Relaxed structures: Ba3FeBi2O9

Shear strain was applied to Ba3FeBi2O9 between [11-20] and [1-100]. The strain is the decrease of the right angle between them, in hundredths of a radian. Indices refer to the conventional cell of the ordered crystal (P-3m1). On the cubic axes of the simpler crystal in which Fe and Bi aren't told apart, [11-20] is of the type <110> and [1-100] is of the type <211>. Only the atoms relaxed in the strained cells.

Ba3FeBi2O9 (P-3m1), spin-polarized, relaxed in HSE06:
{"group": "P-3m1", "cell": {"a": 5.926, "c": 7.288}, "sites": [["Ba", "1a", 0, 0, 0], ["Ba", "2d", "1/3", "2/3", 0.3393], ["Bi", "2d", "1/3", "2/3", 0.8212], ["Fe", "1b", 0, 0, 0.5], ["O", "3e", 0, 0.5, 0], ["O", "6i", 0.1617, 0.3234, 0.661]]}

Ba3FeBi2O9 (P-3m1), spin-polarized, relaxed in HISS:
{"group": "P-3m1", "cell": {"a": 5.893, "c": 7.246}, "sites": [["Ba", "1a", 0, 0, 0], ["Ba", "2d", "1/3", "2/3", 0.3392], ["Bi", "2d", "1/3", "2/3", 0.8216], ["Fe", "1b", 0, 0, 0.5], ["O", "3e", 0, 0.5, 0], ["O", "6i", 0.1625, 0.325, 0.6617]]}

Ba3FeBi2O9 (P-3m1), +2.25% shear strain between [11-20] and [1-100], spin-polarized, relaxed in r2SCAN:
{"group": "P-1", "cell": {"a": 5.885, "b": 5.943, "c": 7.306, "alpha": 90.0, "beta": 90.0, "gamma": 119.03}, "sites": [["Ba", "1a", 0, 0, 0], ["Ba", "2i", 0.3335, 0.6684, 0.6616], ["Bi", "2i", 0.3334, 0.6673, 0.1798], ["Fe", "1b", 0, 0, 0.5], ["O", "1c", 0, 0.5, 0], ["O", "1d", 0.5, 0, 0], ["O", "1e", 0.5, 0.5, 0], ["O", "2i", 0.1598, 0.8434, 0.34], ["O", "2i", 0.1606, 0.3233, 0.3413], ["O", "2i", 0.3193, 0.1572, 0.6595]]}

Ba3FeBi2O9 (P-3m1), +2.25% shear strain between [11-20] and [1-100], spin-polarized, relaxed in PBEsol:
{"group": "P-1", "cell": {"a": 5.864, "b": 5.922, "c": 7.281, "alpha": 90.0, "beta": 90.0, "gamma": 119.03}, "sites": [["Ba", "1a", 0, 0, 0], ["Ba", "2i", 0.3342, 0.671, 0.6606], ["Bi", "2i", 0.3334, 0.6672, 0.1804], ["Fe", "1b", 0, 0, 0.5], ["O", "1c", 0, 0.5, 0], ["O", "1d", 0.5, 0, 0], ["O", "1e", 0.5, 0.5, 0], ["O", "2i", 0.1515, 0.3119, 0.3558], ["O", "2i", 0.1578, 0.8593, 0.3471], ["O", "2i", 0.3011, 0.1439, 0.6513]]}

Ba3FeBi2O9 (P-3m1), +2.25% shear strain between [11-20] and [1-100], spin-polarized, relaxed in HSE06:
{"group": "P-1", "cell": {"a": 5.869, "b": 5.927, "c": 7.288, "alpha": 90.0, "beta": 90.0, "gamma": 119.03}, "sites": [["Ba", "1a", 0, 0, 0], ["Ba", "2i", 0.3336, 0.6683, 0.6607], ["Bi", "2i", 0.3334, 0.6674, 0.1788], ["Fe", "1b", 0, 0, 0.5], ["O", "1c", 0, 0.5, 0], ["O", "1d", 0.5, 0, 0], ["O", "1e", 0.5, 0.5, 0], ["O", "2i", 0.1615, 0.8415, 0.3383], ["O", "2i", 0.1626, 0.3271, 0.3399], ["O", "2i", 0.3232, 0.1591, 0.6611]]}

Ba3FeBi2O9 (P-3m1), +2.25% shear strain between [11-20] and [1-100], spin-polarized, relaxed in HISS:
{"group": "P-1", "cell": {"a": 5.836, "b": 5.894, "c": 7.246, "alpha": 90.0, "beta": 90.0, "gamma": 119.03}, "sites": [["Ba", "1a", 0, 0, 0], ["Ba", "2i", 0.3335, 0.668, 0.6608], ["Bi", "2i", 0.3334, 0.6673, 0.1784], ["Fe", "1b", 0, 0, 0.5], ["O", "1c", 0, 0.5, 0], ["O", "1d", 0.5, 0, 0], ["O", "1e", 0.5, 0.5, 0], ["O", "2i", 0.1623, 0.8403, 0.3378], ["O", "2i", 0.1631, 0.3281, 0.3389], ["O", "2i", 0.3249, 0.1607, 0.6617]]}

Ba3FeBi2O9 (P-3m1), +4.5% shear strain between [11-20] and [1-100], spin-polarized, relaxed in r2SCAN:
{"group": "P-1", "cell": {"a": 5.828, "b": 5.944, "c": 7.306, "alpha": 90.0, "beta": 90.0, "gamma": 118.05}, "sites": [["Ba", "1a", 0, 0, 0], ["Ba", "2i", 0.3342, 0.6704, 0.6617], ["Bi", "2i", 0.3335, 0.668, 0.1798], ["Fe", "1b", 0, 0, 0.5], ["O", "1c", 0, 0.5, 0], ["O", "1d", 0.5, 0, 0], ["O", "1e", 0.5, 0.5, 0], ["O", "2i", 0.1608, 0.8474, 0.3396], ["O", "2i", 0.1618, 0.3273, 0.3423], ["O", "2i", 0.3186, 0.1548, 0.66]]}

Ba3FeBi2O9 (P-3m1), +4.5% shear strain between [11-20] and [1-100], spin-polarized, relaxed in PBEsol:
{"group": "P-1", "cell": {"a": 5.806, "b": 5.923, "c": 7.281, "alpha": 90.0, "beta": 90.0, "gamma": 118.05}, "sites": [["Ba", "1a", 0, 0, 0], ["Ba", "2i", 0.336, 0.6754, 0.6613], ["Bi", "2i", 0.3336, 0.6677, 0.1808], ["Fe", "1b", 0, 0, 0.5], ["O", "1c", 0, 0.5, 0], ["O", "1d", 0.5, 0, 0], ["O", "1e", 0.5, 0.5, 0], ["O", "2i", 0.1515, 0.3186, 0.3604], ["O", "2i", 0.1693, 0.872, 0.3467], ["O", "2i", 0.2952, 0.1392, 0.6554]]}

Ba3FeBi2O9 (P-3m1), +4.5% shear strain between [11-20] and [1-100], spin-polarized, relaxed in HSE06:
{"group": "P-1", "cell": {"a": 5.811, "b": 5.928, "c": 7.288, "alpha": 90.0, "beta": 90.0, "gamma": 118.05}, "sites": [["Ba", "1a", 0, 0, 0], ["Ba", "2i", 0.3343, 0.6703, 0.6608], ["Bi", "2i", 0.3335, 0.6682, 0.1789], ["Fe", "1b", 0, 0, 0.5], ["O", "1c", 0, 0.5, 0], ["O", "1d", 0.5, 0, 0], ["O", "1e", 0.5, 0.5, 0], ["O", "2i", 0.1625, 0.8456, 0.3377], ["O", "2i", 0.1638, 0.3312, 0.3411], ["O", "2i", 0.3226, 0.1568, 0.6616]]}

Ba3FeBi2O9 (P-3m1), +4.5% shear strain between [11-20] and [1-100], spin-polarized, relaxed in HISS:
{"group": "P-1", "cell": {"a": 5.779, "b": 5.895, "c": 7.246, "alpha": 90.0, "beta": 90.0, "gamma": 118.05}, "sites": [["Ba", "1a", 0, 0, 0], ["Ba", "2i", 0.3341, 0.6697, 0.6609], ["Bi", "2i", 0.3335, 0.668, 0.1784], ["Fe", "1b", 0, 0, 0.5], ["O", "1c", 0, 0.5, 0], ["O", "1d", 0.5, 0, 0], ["O", "1e", 0.5, 0.5, 0], ["O", "2i", 0.1628, 0.8433, 0.3376], ["O", "2i", 0.1643, 0.3314, 0.3395], ["O", "2i", 0.3244, 0.159, 0.6621]]}

Ba3FeBi2O9 (P-3m1), +6.75% shear strain between [11-20] and [1-100], spin-polarized, relaxed in r2SCAN:
{"group": "P-1", "cell": {"a": 5.77, "b": 5.946, "c": 7.306, "alpha": 90.0, "beta": 90.0, "gamma": 117.07}, "sites": [["Ba", "1a", 0, 0, 0], ["Ba", "2i", 0.3354, 0.6728, 0.6619], ["Bi", "2i", 0.3337, 0.6687, 0.1799], ["Fe", "1b", 0, 0, 0.5], ["O", "1c", 0, 0.5, 0], ["O", "1d", 0.5, 0, 0], ["O", "1e", 0.5, 0.5, 0], ["O", "2i", 0.1631, 0.332, 0.3438], ["O", "2i", 0.1638, 0.8531, 0.3395], ["O", "2i", 0.317, 0.1526, 0.6608]]}

Ba3FeBi2O9 (P-3m1), +6.75% shear strain between [11-20] and [1-100], spin-polarized, relaxed in PBEsol:
{"group": "P-1", "cell": {"a": 5.749, "b": 5.925, "c": 7.281, "alpha": 90.0, "beta": 90.0, "gamma": 117.07}, "sites": [["Ba", "1a", 0, 0, 0], ["Ba", "2i", 0.3376, 0.6792, 0.662], ["Bi", "2i", 0.3336, 0.6679, 0.1813], ["Fe", "1b", 0, 0, 0.5], ["O", "1c", 0, 0.5, 0], ["O", "1d", 0.5, 0, 0], ["O", "1e", 0.5, 0.5, 0], ["O", "2i", 0.1527, 0.324, 0.3635], ["O", "2i", 0.1785, 0.8813, 0.3473], ["O", "2i", 0.2896, 0.1343, 0.659]]}

Ba3FeBi2O9 (P-3m1), +6.75% shear strain between [11-20] and [1-100], spin-polarized, relaxed in HSE06:
{"group": "P-1", "cell": {"a": 5.754, "b": 5.93, "c": 7.288, "alpha": 90.0, "beta": 90.0, "gamma": 117.07}, "sites": [["Ba", "1a", 0, 0, 0], ["Ba", "2i", 0.3353, 0.6723, 0.6609], ["Bi", "2i", 0.3337, 0.6689, 0.1789], ["Fe", "1b", 0, 0, 0.5], ["O", "1c", 0, 0.5, 0], ["O", "1d", 0.5, 0, 0], ["O", "1e", 0.5, 0.5, 0], ["O", "2i", 0.1646, 0.8506, 0.3372], ["O", "2i", 0.165, 0.3357, 0.3425], ["O", "2i", 0.3215, 0.1549, 0.6622]]}

Ba3FeBi2O9 (P-3m1), +6.75% shear strain between [11-20] and [1-100], spin-polarized, relaxed in HISS:
{"group": "P-1", "cell": {"a": 5.722, "b": 5.897, "c": 7.246, "alpha": 90.0, "beta": 90.0, "gamma": 117.07}, "sites": [["Ba", "1a", 0, 0, 0], ["Ba", "2i", 0.335, 0.6717, 0.661], ["Bi", "2i", 0.3336, 0.6686, 0.1785], ["Fe", "1b", 0, 0, 0.5], ["O", "1c", 0, 0.5, 0], ["O", "1d", 0.5, 0, 0], ["O", "1e", 0.5, 0.5, 0], ["O", "2i", 0.1646, 0.8475, 0.3374], ["O", "2i", 0.1656, 0.3353, 0.3405], ["O", "2i", 0.3236, 0.1574, 0.6627]]}
